Relaxed structures: Sr3TiRuO7

Biaxial strain was applied to Sr3TiRuO7 in the (110) plane. Positive strain is tensile. The atoms and the rest of the lattice relaxed, so that the only stress is the imposed one.

Sr3TiRuO7 (I4mm), spin-polarized, relaxed in PBEsol (Quantum ESPRESSO):
{"group": "I4mm", "cell": {"a": 3.869, "c": 20.38}, "sites": [["O", "2a", 0, 0, 0.1969], ["O", "2a", 0, 0, 0.8062], ["O", "2a", 0, 0, 0.9984], ["O", "4b", 0, 0.5, 0.0966], ["O", "4b", 0, 0.5, 0.4034], ["Ru", "2a", 0, 0, 0.0972], ["Sr", "2a", 0, 0, 0.3153], ["Sr", "2a", 0, 0, 0.4982], ["Sr", "2a", 0, 0, 0.6858], ["Ti", "2a", 0, 0, 0.902]]}

Sr3TiRuO7 (I4mm), -1.5% biaxial strain in the (110) plane, spin-polarized, relaxed in PBEsol (Quantum ESPRESSO):
{"group": "Fmm2", "cell": {"a": 5.389, "b": 5.534, "c": 20.075}, "sites": [["O", "4a", 0, 0, 0.1977], ["O", "4a", 0, 0, 0.8053], ["O", "4a", 0, 0, 0.9984], ["O", "8b", 0.25, 0.25, 0.0966], ["O", "8b", 0.25, 0.25, 0.4033], ["Ru", "4a", 0, 0, 0.0975], ["Sr", "4a", 0, 0, 0.3154], ["Sr", "4a", 0, 0, 0.4983], ["Sr", "4a", 0, 0, 0.6856], ["Ti", "4a", 0, 0, 0.9018]]}

Sr3TiRuO7 (I4mm), -3% biaxial strain in the (110) plane, spin-polarized, relaxed in PBEsol (Quantum ESPRESSO):
{"group": "Fmm2", "cell": {"a": 5.307, "b": 5.601, "c": 19.769}, "sites": [["O", "4a", 0, 0, 0.1984], ["O", "4a", 0, 0, 0.8045], ["O", "4a", 0, 0, 0.9984], ["O", "8b", 0.25, 0.25, 0.0966], ["O", "8b", 0.25, 0.25, 0.4033], ["Ru", "4a", 0, 0, 0.0978], ["Sr", "4a", 0, 0, 0.3158], ["Sr", "4a", 0, 0, 0.4984], ["Sr", "4a", 0, 0, 0.6853], ["Ti", "4a", 0, 0, 0.9015]]}

Sr3TiRuO7 (I4mm), -4.5% biaxial strain in the (110) plane, spin-polarized, relaxed in PBEsol (Quantum ESPRESSO):
{"group": "Fmm2", "cell": {"a": 5.225, "b": 5.672, "c": 19.463}, "sites": [["O", "4a", 0, 0, 0.1992], ["O", "4a", 0, 0, 0.8037], ["O", "4a", 0, 0, 0.9983], ["O", "8b", 0.25, 0.25, 0.0965], ["O", "8b", 0.25, 0.25, 0.4034], ["Ru", "4a", 0, 0, 0.098], ["Sr", "4a", 0, 0, 0.3163], ["Sr", "4a", 0, 0, 0.4986], ["Sr", "4a", 0, 0, 0.6849], ["Ti", "4a", 0, 0, 0.9013]]}

Sr3TiRuO7 (I4mm), -4.5% biaxial strain in the (110) plane, other dimensions held, spin-polarized, relaxed in PBEsol (Quantum ESPRESSO):
{"group": "Fmm2", "cell": {"a": 5.225, "b": 5.471, "c": 19.463}, "sites": [["O", "4a", 0, 0, 0.1993], ["O", "4a", 0, 0, 0.8035], ["O", "4a", 0, 0, 0.9984], ["O", "8b", 0.25, 0.25, 0.0965], ["O", "8b", 0.25, 0.25, 0.4034], ["Ru", "4a", 0, 0, 0.0981], ["Sr", "4a", 0, 0, 0.3156], ["Sr", "4a", 0, 0, 0.4986], ["Sr", "4a", 0, 0, 0.6855], ["Ti", "4a", 0, 0, 0.9013]]}
